Relaxed structures: Pt4In

The outermost plane of Pt on both faces of a (100) film of Pt4In was replaced by Ni, Pd or Ir. The film has 15 atoms in its cell. They relaxed, at the in-plane lattice that an earlier step gave it.

A (100) film of Pt4In, about 9 Å thick ({310} on the underlying cubic axes), relaxed in PBEsol:
15
Lattice="6.2673 0 0 0 4.0326 0 0 0 21.7305" pbc="T T F"
Pt 0.525 2.016 6.78
Pt 5.057 0 7.297
In 3.183 2.016 7.345
Pt 1.353 0 8.348
Pt 5.603 2.016 9.119
Pt 3.736 0 9.651
Pt 1.958 2.016 10.171
In 0 0 10.865
Pt 4.309 2.016 11.56
Pt 2.532 0 12.08
Pt 0.664 2.016 12.611
Pt 4.915 0 13.382
Pt 1.211 0 14.433
In 3.084 2.016 14.385
Pt 5.743 2.016 14.95

A (100) film of Pt4In, about 9 Å thick ({310} on the underlying cubic axes), relaxed in r2SCAN:
15
Lattice="6.2673 0 0 0 4.0326 0 0 0 21.7305" pbc="T T F"
Pt 0.499 2.016 6.728
Pt 5.01 0 7.252
In 3.158 2.016 7.28
Pt 1.345 0 8.314
Pt 5.598 2.016 9.096
Pt 3.732 0 9.642
Pt 1.948 2.016 10.163
In 0 0 10.865
Pt 4.319 2.016 11.568
Pt 2.535 0 12.088
Pt 0.669 2.016 12.635
Pt 4.923 0 13.417
Pt 1.258 0 14.479
In 3.109 2.016 14.451
Pt 5.768 2.016 15.003

A (100) film of Pt4In, about 9 Å thick ({310} on the underlying cubic axes), with Ni for the outermost Pt, spin-polarized, relaxed in PBEsol:
15
Lattice="6.2673 0 0 0 4.0326 0 0 0 21.1715" pbc="T T F"
Ni 0.474 2.016 6.697
Pt 5.118 0 7.045
In 3.184 2.016 7.158
Pt 1.376 0 7.974
Pt 5.613 2.016 8.845
Pt 3.734 0 9.371
Pt 1.959 2.016 9.876
In 0 0 10.586
Pt 4.308 2.016 11.296
Pt 2.534 0 11.801
Pt 0.654 2.016 12.326
Pt 4.891 0 13.197
In 3.083 2.016 14.014
Pt 1.149 0 14.127
Ni 5.793 2.016 14.474

A (100) film of Pt4In, about 9 Å thick ({310} on the underlying cubic axes), with Ni for the outermost Pt, spin-polarized, relaxed in r2SCAN (doubtful):
15
Lattice="6.2673 0 0 0 4.0326 0 0 0 21.1715" pbc="T T F"
Ni 0.421 2.016 6.587
Pt 5.108 0 6.983
In 3.186 2.016 7.169
Pt 1.388 0 7.86
Pt 5.642 2.016 8.801
Pt 3.721 0 9.342
Pt 1.946 2.016 9.883
In 0 0 10.586
Pt 4.322 2.016 11.289
Pt 2.546 0 11.829
Pt 0.625 2.016 12.37
Pt 4.879 0 13.312
In 3.081 2.016 14.003
Pt 1.159 0 14.188
Ni 5.846 2.016 14.585

A (100) film of Pt4In, about 9 Å thick ({310} on the underlying cubic axes), with Pd for the outermost Pt, relaxed in PBEsol:
15
Lattice="6.2673 0 0 0 4.0326 0 0 0 21.1715" pbc="T T F"
Pd 0.507 2.016 6.441
Pt 5.021 0 7.039
In 3.157 2.016 7.143
Pt 1.321 0 8.067
Pt 5.619 2.016 8.817
Pt 3.735 0 9.383
Pt 1.954 2.016 9.889
In 0 0 10.586
Pt 4.314 2.016 11.282
Pt 2.532 0 11.789
Pt 0.648 2.016 12.355
Pt 4.946 0 13.104
In 3.111 2.016 14.028
Pt 1.246 0 14.132
Pd 5.761 2.016 14.731

A (100) film of Pt4In, about 9 Å thick ({310} on the underlying cubic axes), with Pd for the outermost Pt, relaxed in r2SCAN:
15
Lattice="6.2673 0 0 0 4.0326 0 0 0 21.1715" pbc="T T F"
Pd 0.482 2.016 6.375
Pt 4.972 0 6.995
In 3.128 2.016 7.099
Pt 1.307 0 8.032
Pt 5.614 2.016 8.79
Pt 3.734 0 9.376
Pt 1.944 2.016 9.877
In 0 0 10.586
Pt 4.324 2.016 11.294
Pt 2.533 0 11.796
Pt 0.654 2.016 12.382
Pt 4.96 0 13.14
In 3.14 2.016 14.072
Pt 1.295 0 14.177
Pd 5.786 2.016 14.797

A (100) film of Pt4In, about 9 Å thick ({310} on the underlying cubic axes), with Ir for the outermost Pt, relaxed in PBEsol:
15
Lattice="6.2673 0 0 0 4.0326 0 0 0 21.1715" pbc="T T F"
Ir 0.518 2.016 6.562
Pt 5.111 0 6.993
In 3.193 2.016 7.019
Pt 1.352 0 8.043
Pt 5.619 2.016 8.836
Pt 3.705 0 9.338
Pt 1.954 2.016 9.925
In 0 0 10.586
Pt 4.313 2.016 11.246
Pt 2.562 0 11.833
Pt 0.648 2.016 12.335
Pt 4.915 0 13.128
Pt 1.156 0 14.178
In 3.074 2.016 14.152
Ir 5.749 2.016 14.609

A (100) film of Pt4In, about 9 Å thick ({310} on the underlying cubic axes), with Ir for the outermost Pt, relaxed in r2SCAN:
15
Lattice="6.2673 0 0 0 4.0326 0 0 0 21.1715" pbc="T T F"
Ir 0.488 2.016 6.509
Pt 5.069 0 6.947
In 3.165 2.016 6.952
Pt 1.343 0 8.007
Pt 5.63 2.016 8.806
Pt 3.697 0 9.321
Pt 1.94 2.016 9.934
In 0 0 10.586
Pt 4.327 2.016 11.237
Pt 2.571 0 11.85
Pt 0.637 2.016 12.366
Pt 4.925 0 13.164
Pt 1.198 0 14.224
In 3.102 2.016 14.22
Ir 5.779 2.016 14.662
